Relaxed structures: ZnTiO2Cl2

In a sheet of ZnTiO2Cl2, one Cl atom in 8 (next to 2 Ti) was replaced by S or Br. All runs used one cell of 24 atoms, in which the atoms and the in-plane lattice relaxed.

A sheet of ZnTiO2Cl2, relaxed in PBE (VASP):
24
Lattice="3.737 6.7356 0 -7.474 0 0 0 0 18.3875" pbc="T T F"
Cl -3.737 1.684 6.484
Cl 0 1.684 6.484
Cl -3.737 5.052 6.484
Cl 0 5.052 6.484
Zn -3.737 0 8.019
Zn 0 0 8.019
Zn -3.737 3.368 8.019
Zn 0 3.368 8.019
O -5.606 0 8.978
O -1.869 0 8.978
O -1.869 3.368 8.978
O 1.869 3.368 8.978
O -3.737 1.684 9.868
O 0 1.684 9.868
O -3.737 5.052 9.868
O 0 5.052 9.868
Ti -5.606 1.684 10.094
Ti -1.869 1.684 10.094
Ti -1.869 5.052 10.094
Ti 1.868 5.052 10.094
Cl -5.606 0 11.904
Cl -1.869 0 11.904
Cl -1.869 3.368 11.904
Cl 1.869 3.368 11.904

S substituting for Cl (next to 2 Ti) in a sheet of ZnTiO2Cl2, 1 in 8, spin-polarized, relaxed in PBE (VASP):
24
Lattice="3.7399 6.7516 0 -7.4798 0 0 0 0 18.3875" pbc="T T F"
Cl -3.745 1.688 6.481
Cl 0.005 1.688 6.481
Cl -3.735 5.064 6.481
Cl -0.005 5.064 6.481
Zn -3.713 0 8.014
Zn -0.027 0 8.014
Zn -3.74 3.376 8.009
Zn 0 3.376 8.009
O -5.61 0 8.939
O -1.87 0 8.983
O -1.87 3.338 8.964
O 1.87 3.414 8.964
O -3.747 1.667 9.891
O 0.007 1.667 9.891
O -3.733 5.084 9.891
O -0.007 5.084 9.891
Ti -5.61 1.65 10.081
Ti -1.87 1.712 10.094
Ti 1.87 5.04 10.094
Ti -1.87 5.102 10.081
S -5.61 0 11.939
Cl -1.87 0 11.925
Cl -1.87 3.358 11.895
Cl 1.87 3.394 11.895

Br substituting for Cl (next to 2 Ti) in a sheet of ZnTiO2Cl2, 1 in 8, relaxed in PBE (VASP):
24
Lattice="3.7394 6.7658 0 -7.4787 0 0 0 0 18.3875" pbc="T T F"
Cl -3.746 1.686 6.487
Cl 0.007 1.686 6.487
Cl -3.733 5.079 6.487
Cl -0.007 5.079 6.487
Zn -7.469 0 8.025
Zn -3.749 0 8.025
Zn -3.739 3.383 8.007
Zn 0 3.383 8.007
O -5.609 0 9.003
O -1.87 0 8.968
O -1.87 3.375 8.966
O 1.87 3.391 8.966
O -3.74 1.693 9.856
O 0.001 1.693 9.856
O -3.739 5.073 9.856
O -0.001 5.073 9.856
Ti -5.609 1.711 10.084
Ti -1.87 1.686 10.076
Ti -1.87 5.055 10.084
Ti 1.87 5.08 10.076
Cl -1.87 0 11.885
Cl -1.87 3.354 11.888
Cl 1.87 3.412 11.888
Br -5.609 0 12.071
